Relaxed structures: AuSnSb2

Hydrostatic pressure was applied to AuSnSb2. The atoms and the lattice relaxed at each pressure.

AuSnSb2 (Cmmm), relaxed in LDA (VASP):
{"group": "Cmmm", "cell": {"a": 5.85, "b": 8.19, "c": 4.129}, "sites": [["Au", "2a", 0, 0, 0], ["Sb", "4j", 0, 0.222, 0.5], ["Sn", "2b", 0, 0.5, 0]]}

AuSnSb2 (Cmmm), relaxed in TM (VASP):
{"group": "Cmmm", "cell": {"a": 5.86, "b": 8.174, "c": 4.148}, "sites": [["Au", "2a", 0, 0, 0], ["Sb", "4j", 0, 0.2235, 0.5], ["Sn", "2b", 0, 0.5, 0]]}

AuSnSb2 (Cmmm), relaxed in HSE06 (our DFT code):
{"group": "Cmmm", "cell": {"a": 5.915, "b": 8.461, "c": 4.099}, "sites": [["Au", "2a", 0, 0, 0], ["Sb", "4j", 0, 0.2224, 0.5], ["Sn", "2b", 0, 0.5, 0]]}

AuSnSb2 (Cmmm), relaxed in rev-vdW-DF2 (CP2K):
{"group": "Cmmm", "cell": {"a": 6.035, "b": 8.556, "c": 4.231}, "sites": [["Au", "2a", 0, 0, 0], ["Sb", "4j", 0, 0.2192, 0.5], ["Sn", "2b", 0, 0.5, 0]]}

AuSnSb2 (Cmmm), at 0.5 GPa, relaxed in PBEsol (our DFT code):
{"group": "Cmmm", "cell": {"a": 5.871, "b": 8.227, "c": 4.149}, "sites": [["Au", "2a", 0, 0, 0], ["Sb", "4j", 0, 0.2219, 0.5], ["Sn", "2b", 0, 0.5, 0]]}

AuSnSb2 (Cmmm), at 0.5 GPa, relaxed in r2SCAN (our DFT code):
{"group": "Cmmm", "cell": {"a": 5.938, "b": 8.276, "c": 4.17}, "sites": [["Au", "2a", 0, 0, 0], ["Sb", "4j", 0, 0.225, 0.5], ["Sn", "2b", 0, 0.5, 0]]}

AuSnSb2 (Cmmm), at 0.5 GPa, relaxed in TM (VASP):
{"group": "Cmmm", "cell": {"a": 5.848, "b": 8.156, "c": 4.139}, "sites": [["Au", "2a", 0, 0, 0], ["Sb", "4j", 0, 0.2238, 0.5], ["Sn", "2b", 0, 0.5, 0]]}

AuSnSb2 (Cmmm), at 0.5 GPa, relaxed in HSE06 (our DFT code):
{"group": "Cmmm", "cell": {"a": 5.899, "b": 8.446, "c": 4.086}, "sites": [["Au", "2a", 0, 0, 0], ["Sb", "4j", 0, 0.2228, 0.5], ["Sn", "2b", 0, 0.5, 0]]}

AuSnSb2 (Cmmm), at 0.5 GPa, relaxed in rev-vdW-DF2 (CP2K):
{"group": "Cmmm", "cell": {"a": 6.016, "b": 8.526, "c": 4.223}, "sites": [["Au", "2a", 0, 0, 0], ["Sb", "4j", 0, 0.2196, 0.5], ["Sn", "2b", 0, 0.5, 0]]}

AuSnSb2 (Cmmm), at 1 GPa, relaxed in PBEsol (our DFT code):
{"group": "Cmmm", "cell": {"a": 5.859, "b": 8.201, "c": 4.142}, "sites": [["Au", "2a", 0, 0, 0], ["Sb", "4j", 0, 0.2224, 0.5], ["Sn", "2b", 0, 0.5, 0]]}

AuSnSb2 (Cmmm), at 1 GPa, relaxed in r2SCAN (our DFT code):
{"group": "Cmmm", "cell": {"a": 5.924, "b": 8.253, "c": 4.162}, "sites": [["Au", "2a", 0, 0, 0], ["Sb", "4j", 0, 0.2254, 0.5], ["Sn", "2b", 0, 0.5, 0]]}

AuSnSb2 (Cmmm), at 1 GPa, relaxed in TM (VASP):
{"group": "Cmmm", "cell": {"a": 5.837, "b": 8.141, "c": 4.131}, "sites": [["Au", "2a", 0, 0, 0], ["Sb", "4j", 0, 0.2241, 0.5], ["Sn", "2b", 0, 0.5, 0]]}

AuSnSb2 (Cmmm), at 1 GPa, relaxed in HSE06 (our DFT code):
{"group": "Cmmm", "cell": {"a": 5.884, "b": 8.433, "c": 4.074}, "sites": [["Au", "2a", 0, 0, 0], ["Sb", "4j", 0, 0.2231, 0.5], ["Sn", "2b", 0, 0.5, 0]]}

AuSnSb2 (Cmmm), at 1 GPa, relaxed in rev-vdW-DF2 (CP2K):
{"group": "Cmmm", "cell": {"a": 6.001, "b": 8.495, "c": 4.214}, "sites": [["Au", "2a", 0, 0, 0], ["Sb", "4j", 0, 0.2202, 0.5], ["Sn", "2b", 0, 0.5, 0]]}

AuSnSb2 (Cmmm), at 2 GPa, relaxed in PBEsol (our DFT code):
{"group": "Cmmm", "cell": {"a": 5.838, "b": 8.16, "c": 4.124}, "sites": [["Au", "2a", 0, 0, 0], ["Sb", "4j", 0, 0.2233, 0.5], ["Sn", "2b", 0, 0.5, 0]]}

AuSnSb2 (Cmmm), at 2 GPa, relaxed in LDA (VASP):
{"group": "Cmmm", "cell": {"a": 5.806, "b": 8.11, "c": 4.1}, "sites": [["Au", "2a", 0, 0, 0], ["Sb", "4j", 0, 0.2236, 0.5], ["Sn", "2b", 0, 0.5, 0]]}

AuSnSb2 (Cmmm), at 2 GPa, relaxed in r2SCAN (our DFT code):
{"group": "Cmmm", "cell": {"a": 5.899, "b": 8.224, "c": 4.142}, "sites": [["Au", "2a", 0, 0, 0], ["Sb", "4j", 0, 0.226, 0.5], ["Sn", "2b", 0, 0.5, 0]]}

AuSnSb2 (Cmmm), at 2 GPa, relaxed in TM (VASP):
{"group": "Cmmm", "cell": {"a": 5.818, "b": 8.111, "c": 4.115}, "sites": [["Au", "2a", 0, 0, 0], ["Sb", "4j", 0, 0.2247, 0.5], ["Sn", "2b", 0, 0.5, 0]]}

AuSnSb2 (Cmmm), at 2 GPa, relaxed in HSE06 (our DFT code):
{"group": "Cmmm", "cell": {"a": 5.856, "b": 8.402, "c": 4.055}, "sites": [["Au", "2a", 0, 0, 0], ["Sb", "4j", 0, 0.2238, 0.5], ["Sn", "2b", 0, 0.5, 0]]}

AuSnSb2 (Cmmm), at 2 GPa, relaxed in rev-vdW-DF2 (CP2K):
{"group": "Cmmm", "cell": {"a": 5.972, "b": 8.427, "c": 4.201}, "sites": [["Au", "2a", 0, 0, 0], ["Sb", "4j", 0, 0.2212, 0.5], ["Sn", "2b", 0, 0.5, 0]]}
